Relaxed structures from a DFT study of Ge on Sb's site in GaSb (F-43m)

They can include metastable forms, forms that only their symmetry keeps from distorting, and reference structures, such as a clean host or a free molecule. Many lattices were held, and may come from another functional.

A supercell with the defect (32 Ga, 1 Ge and 31 Sb atoms, charge -1), relaxed in r2SCAN:
64
Lattice="0 12.2716 0 -12.2716 0 0 0 0 12.2716" pbc="T T T"
Ga -3.055 3.069 0.002
Ga -6.149 6.124 0.009
Ga 0 6.123 -0.001
Ga -9.204 9.217 0.001
Ga -3.057 9.215 0.008
Ga -6.151 12.27 0.001
Ga -12.16 0.112 0.112
Ga -9.317 2.956 0.112
Ge -10.737 1.535 1.534
Sb -4.602 1.534 1.534
Sb -7.699 4.577 1.518
Sb -1.505 4.577 1.549
Sb -10.737 7.671 1.534
Sb -4.601 7.67 1.534
Sb -1.506 10.766 1.517
Sb -7.696 10.764 1.552
Ga -9.316 0.112 2.956
Ga -12.16 2.956 2.955
Ga -3.055 -0.001 3.068
Ga -6.152 3.068 3.067
Ga -9.206 6.122 3.07
Ga -3.056 6.124 3.06
Ga -6.147 9.214 3.061
Ga 0 9.218 3.068
Sb -7.699 1.521 4.575
Sb -1.505 1.549 4.574
Sb -10.756 4.576 4.575
Sb -4.599 4.596 4.596
Sb -7.671 7.67 4.599
Sb -1.531 7.671 4.599
Sb -4.603 10.742 4.599
Sb -10.719 10.764 4.575
Ga -6.149 0.009 6.124
Ga -9.206 3.069 6.123
Ga -3.055 3.058 6.124
Ga -12.265 6.125 6.125
Ga -6.135 6.131 6.133
Ga -9.211 9.214 6.125
Ga -3.067 9.206 6.135
Ga 0.001 12.27 6.122
Sb -10.737 1.535 7.67
Sb -4.601 1.534 7.67
Sb -7.672 4.6 7.67
Sb -1.531 4.6 7.669
Sb -10.737 7.67 7.669
Sb -4.601 7.67 7.669
Sb -7.672 10.742 7.669
Sb -1.531 10.742 7.67
Ga -3.055 0.01 9.217
Ga -6.15 3.058 9.216
Ga 0 3.069 9.218
Ga -9.211 6.125 9.215
Ga -3.069 6.132 9.207
Ga -12.265 9.214 9.215
Ga -6.138 9.206 9.205
Ga -9.206 12.27 9.219
Sb -4.604 4.598 10.741
Sb -7.672 7.671 10.74
Sb -1.532 7.671 10.74
Sb -4.6 10.742 10.74
Sb -7.697 1.549 10.766
Sb -1.505 1.521 10.766
Sb -10.719 4.577 10.765
Sb -10.756 10.764 10.765

A supercell with the defect (108 Ga, 1 Ge and 107 Sb atoms, charge -1), relaxed in r2SCAN:
216
Lattice="0 18.4074 0 -18.4074 0 0 0 0 18.4074" pbc="T T T"
Ga -6.13 0.004 0.003
Ga -9.211 3.063 0.004
Ga -12.292 6.117 0.01
Ga -6.134 6.133 -0.002
Ga -15.344 9.198 0.004
Ga -9.208 9.2 0.003
Ga -3.065 9.202 -0.001
Ga -18.403 12.278 0.004
Ga -12.274 12.275 0
Ga -6.131 12.277 0.003
Ga -9.206 15.343 -0.001
Ga -3.048 15.359 0.009
Ga -12.292 18.404 -0.001
Ga -18.292 0.116 0.112
Ga -15.454 2.953 0.115
Ge -16.875 1.532 1.536
Sb -10.753 1.534 1.536
Sb -4.59 1.534 1.533
Sb -13.839 4.572 1.52
Sb -7.67 4.599 1.534
Sb -16.875 7.656 1.535
Sb -10.747 7.66 1.533
Sb -4.594 7.66 1.534
Sb -13.808 10.737 1.534
Sb -7.67 10.737 1.534
Sb -1.532 10.737 1.534
Sb -16.874 13.819 1.535
Sb -10.746 13.814 1.536
Sb -4.594 13.815 1.533
Sb -7.671 16.876 1.534
Sb -1.502 16.905 1.516
Sb -1.504 4.572 1.551
Sb -13.836 16.901 1.553
Ga -15.451 0.116 2.953
Ga -18.292 2.955 2.952
Ga -9.21 0.004 3.064
Ga -3.045 -0.001 3.068
Ga -12.293 3.073 3.071
Ga -6.13 3.064 3.063
Ga -15.339 6.116 3.072
Ga -9.206 6.133 3.067
Ga -3.049 6.118 3.058
Ga -18.403 9.198 3.064
Ga -12.274 9.201 3.067
Ga -6.131 9.2 3.064
Ga -15.343 12.277 3.063
Ga -9.207 12.276 3.064
Ga -3.064 12.276 3.067
Ga -6.133 15.344 3.068
Ga -12.29 15.357 3.06
Ga 0 15.363 3.07
Sb -13.838 1.52 4.574
Sb -7.67 1.533 4.6
Sb -1.502 1.55 4.571
Sb -16.894 4.572 4.574
Sb -10.741 4.599 4.6
Sb -4.595 4.597 4.599
Sb -13.808 7.666 4.6
Sb -7.668 7.668 4.6
Sb -1.533 7.665 4.6
Sb -16.873 10.737 4.601
Sb -10.738 10.737 4.6
Sb -4.6 10.737 4.6
Sb -13.807 13.808 4.601
Sb -7.671 13.807 4.6
Sb -1.529 13.811 4.598
Sb -16.852 16.903 4.573
Sb -10.745 16.877 4.601
Sb -4.596 16.877 4.598
Ga -12.292 0.012 6.118
Ga -6.132 0 6.132
Ga 0.001 -0.001 6.113
Ga -15.338 3.073 6.116
Ga -9.206 3.068 6.133
Ga -3.047 3.058 6.116
Ga -18.4 6.118 6.118
Ga -12.272 6.135 6.134
Ga -6.131 6.131 6.13
Ga -15.339 9.201 6.133
Ga -9.202 9.203 6.133
Ga -3.064 9.202 6.132
Ga -12.274 12.274 6.132
Ga -6.135 12.273 6.133
Ga 0.001 12.276 6.132
Ga -9.207 15.344 6.131
Ga -3.065 15.342 6.133
Ga -15.346 15.357 6.118
Sb -16.873 1.534 7.658
Sb -10.747 1.533 7.663
Sb -4.592 1.534 7.661
Sb -13.808 4.599 7.667
Sb -7.669 4.6 7.668
Sb -1.532 4.599 7.666
Sb -16.874 7.66 7.662
Sb -10.738 7.669 7.669
Sb -4.601 7.668 7.668
Sb -13.807 10.737 7.669
Sb -7.669 10.738 7.669
Sb -1.532 10.737 7.668
Sb -16.872 13.814 7.663
Sb -10.739 13.806 7.669
Sb -4.601 13.806 7.668
Sb -13.807 16.875 7.667
Sb -7.67 16.875 7.668
Sb -1.529 16.877 7.664
Ga -15.343 0.004 9.198
Ga -9.207 0.003 9.199
Ga -3.063 -0.001 9.199
Ga -18.403 3.064 9.198
Ga -12.274 3.068 9.202
Ga -6.13 3.064 9.198
Ga -15.338 6.133 9.202
Ga -9.203 6.134 9.203
Ga -3.065 6.133 9.2
Ga -18.403 9.2 9.198
Ga -12.273 9.203 9.203
Ga -6.134 9.203 9.202
Ga -15.342 12.276 9.199
Ga -9.204 12.273 9.202
Ga -3.065 12.273 9.202
Ga -12.274 15.343 9.201
Ga -6.134 15.342 9.202
Ga 0.001 15.343 9.2
Sb -13.808 1.534 10.739
Sb -7.67 1.534 10.738
Sb -1.532 1.533 10.738
Sb -16.873 4.599 10.738
Sb -10.739 4.6 10.739
Sb -4.601 4.6 10.737
Sb -13.807 7.668 10.739
Sb -7.67 7.669 10.738
Sb -1.533 7.668 10.737
Sb -16.873 10.737 10.738
Sb -10.738 10.737 10.738
Sb -4.601 10.738 10.737
Sb -13.807 13.806 10.738
Sb -7.669 13.806 10.737
Sb -1.532 13.807 10.738
Sb -16.874 16.875 10.739
Sb -10.739 16.875 10.738
Sb -4.6 16.875 10.738
Ga -18.403 0.004 12.278
Ga -12.274 0 12.274
Ga -6.131 0.003 12.275
Ga -15.344 3.063 12.278
Ga -9.208 3.064 12.276
Ga -3.065 3.068 12.273
Ga -12.277 6.131 12.276
Ga -6.136 6.134 12.271
Ga 0 6.133 12.272
Ga -15.342 9.199 12.276
Ga -9.205 9.202 12.272
Ga -3.066 9.204 12.271
Ga -18.404 12.277 12.275
Ga -12.273 12.272 12.272
Ga -6.134 12.273 12.272
Ga -15.339 15.343 12.274
Ga -9.203 15.342 12.272
Ga -3.063 15.344 12.275
Sb -16.876 1.534 13.82
Sb -10.747 1.535 13.815
Sb -4.595 1.533 13.814
Sb -13.811 4.597 13.814
Sb -7.672 4.6 13.807
Sb -1.532 4.599 13.809
Sb -16.874 7.66 13.813
Sb -10.74 7.668 13.807
Sb -4.602 7.67 13.805
Sb -13.807 10.737 13.807
Sb -7.67 10.738 13.806
Sb -1.533 10.738 13.807
Sb -16.875 13.814 13.815
Sb -10.739 13.806 13.806
Sb -4.601 13.807 13.807
Sb -13.81 16.877 13.811
Sb -7.669 16.875 13.807
Sb -1.532 16.877 13.813
Ga -9.206 0 15.342
Ga -6.134 3.069 15.342
Ga -9.209 6.131 15.344
Ga -3.067 6.136 15.338
Ga -12.276 9.2 15.344
Ga -6.136 9.203 15.341
Ga 0 9.201 15.341
Ga -15.339 12.275 15.342
Ga -9.204 12.273 15.341
Ga -3.064 12.274 15.342
Ga -12.273 15.342 15.341
Ga -6.132 15.344 15.343
Ga -3.049 0.013 15.359
Ga -12.293 3.056 15.359
Ga -0.003 3.073 15.36
Ga -15.352 6.117 15.359
Ga -18.399 15.358 15.358
Ga -15.34 18.405 15.36
Sb -13.838 1.547 16.906
Sb -7.671 1.534 16.876
Sb -1.504 1.52 16.906
Sb -16.858 4.571 16.907
Sb -10.747 4.597 16.878
Sb -4.599 4.6 16.875
Sb -13.81 7.662 16.877
Sb -7.672 7.668 16.875
Sb -1.532 7.666 16.875
Sb -16.874 10.737 16.876
Sb -10.74 10.737 16.875
Sb -4.601 10.738 16.875
Sb -13.809 13.81 16.877
Sb -7.669 13.807 16.875
Sb -1.533 13.809 16.876
Sb -16.892 16.901 16.905
Sb -10.742 16.877 16.877
Sb -4.596 16.876 16.876
Ga -3.048 3.073 18.405
Ga -0.004 6.117 18.404
Ga -15.337 15.36 18.405

A supercell with the defect (32 Ga, 1 Ge and 31 Sb atoms, charge -1), relaxed in HSE06 with r2SCAN's correction to the forces for the k-mesh:
64
Lattice="0 12.2056 0 -12.2056 0 0 0 0 12.2056" pbc="T T T"
Ga -6.117 -0.001 0
Ga -3.039 3.051 0.001
Ga -6.114 6.092 0.009
Ga 0 6.089 0
Ga -9.155 9.167 0
Ga -3.041 9.165 0.008
Ga -12.101 0.105 0.106
Ga -9.26 2.946 0.105
Ge -10.68 1.526 1.526
Sb -4.577 1.526 1.526
Sb -7.653 4.554 1.51
Sb -1.501 4.553 1.541
Sb -10.68 7.629 1.526
Sb -4.577 7.629 1.526
Sb -7.653 10.704 1.541
Sb -1.502 10.705 1.511
Ga -9.26 0.105 2.947
Ga -12.101 2.946 2.947
Ga -3.041 6.092 3.043
Ga -6.114 9.165 3.044
Ga -3.039 0 3.052
Ga -6.117 3.051 3.052
Ga -9.155 6.09 3.052
Ga -0.001 9.167 3.052
Sb -7.653 1.511 4.553
Sb -1.501 1.541 4.553
Sb -10.695 4.553 4.553
Sb -4.576 4.574 4.574
Sb -7.631 7.63 4.575
Sb -1.523 7.628 4.574
Sb -10.665 10.705 4.552
Sb -4.578 10.683 4.575
Ga -6.114 0.008 6.093
Ga 0 0 6.09
Ga -3.041 3.043 6.093
Ga -9.154 3.052 6.09
Ga -12.198 6.092 6.092
Ga -6.104 6.101 6.101
Ga -9.163 9.165 6.092
Ga -3.05 9.156 6.101
Sb -10.68 1.526 7.629
Sb -4.577 1.526 7.628
Sb -7.631 4.575 7.629
Sb -1.523 4.575 7.628
Sb -10.679 7.629 7.628
Sb -4.577 7.629 7.628
Sb -7.631 10.683 7.628
Sb -1.523 10.683 7.629
Ga -9.154 0 9.168
Ga -3.041 0.009 9.165
Ga -6.114 3.043 9.165
Ga -0.001 3.052 9.168
Ga -9.162 6.092 9.165
Ga -3.051 6.1 9.157
Ga -12.198 9.165 9.165
Ga -6.105 9.156 9.156
Sb -7.653 1.542 10.704
Sb -1.501 1.511 10.705
Sb -10.664 4.553 10.704
Sb -4.579 4.573 10.684
Sb -7.631 7.629 10.682
Sb -1.523 7.63 10.682
Sb -10.695 10.705 10.704
Sb -4.576 10.683 10.682

A supercell with the defect (32 Ga, 1 Ge and 31 Sb atoms, charge -1), relaxed in PBEsol with r2SCAN's correction to the forces for the k-mesh:
64
Lattice="0 12.2541 0 -12.2541 0 0 0 0 12.2541" pbc="T T T"
Ga -3.051 3.063 0.001
Ga -6.14 6.116 0.009
Ga 0 6.113 -0.001
Ga -9.192 9.205 0
Ga -3.053 9.201 0.008
Ga -6.142 12.252 0.001
Ga -12.146 0.108 0.108
Ga -9.3 2.955 0.109
Ge -10.722 1.532 1.531
Sb -4.595 1.532 1.532
Sb -7.687 4.569 1.514
Sb -1.504 4.569 1.548
Sb -10.722 7.659 1.532
Sb -4.595 7.659 1.531
Sb -1.504 10.75 1.513
Sb -7.686 10.748 1.551
Ga -9.299 0.109 2.955
Ga -12.146 2.955 2.954
Ga -3.049 0.001 3.064
Ga -6.143 3.063 3.064
Ga -9.192 6.113 3.066
Ga -3.052 6.116 3.055
Ga -6.137 9.201 3.056
Ga 0 9.205 3.064
Sb -7.687 1.516 4.569
Sb -1.504 1.552 4.568
Sb -10.743 4.568 4.569
Sb -4.593 4.592 4.591
Sb -7.661 7.659 4.593
Sb -1.529 7.66 4.592
Sb -4.596 10.727 4.592
Sb -10.702 10.75 4.568
Ga -6.139 0.009 6.116
Ga 0.001 0 6.112
Ga -9.192 3.065 6.114
Ga -3.053 3.055 6.117
Ga -12.247 6.117 6.117
Ga -6.128 6.124 6.125
Ga -9.198 9.201 6.117
Ga -3.062 9.193 6.125
Sb -10.722 1.532 7.659
Sb -4.595 1.532 7.659
Sb -7.661 4.593 7.659
Sb -1.529 4.593 7.659
Sb -10.722 7.659 7.658
Sb -4.595 7.659 7.658
Sb -7.661 10.727 7.658
Sb -1.528 10.727 7.659
Ga -3.052 0.009 9.202
Ga -6.14 3.054 9.202
Ga 0 3.064 9.205
Ga -9.199 6.117 9.202
Ga -3.064 6.124 9.194
Ga -12.247 9.2 9.2
Ga -6.129 9.193 9.192
Ga -9.192 12.253 9.206
Sb -1.504 1.515 10.75
Sb -10.703 4.569 10.749
Sb -4.598 4.591 10.726
Sb -7.661 7.66 10.725
Sb -1.529 7.659 10.725
Sb -10.742 10.748 10.749
Sb -4.594 10.726 10.725
Sb -7.686 1.549 10.751
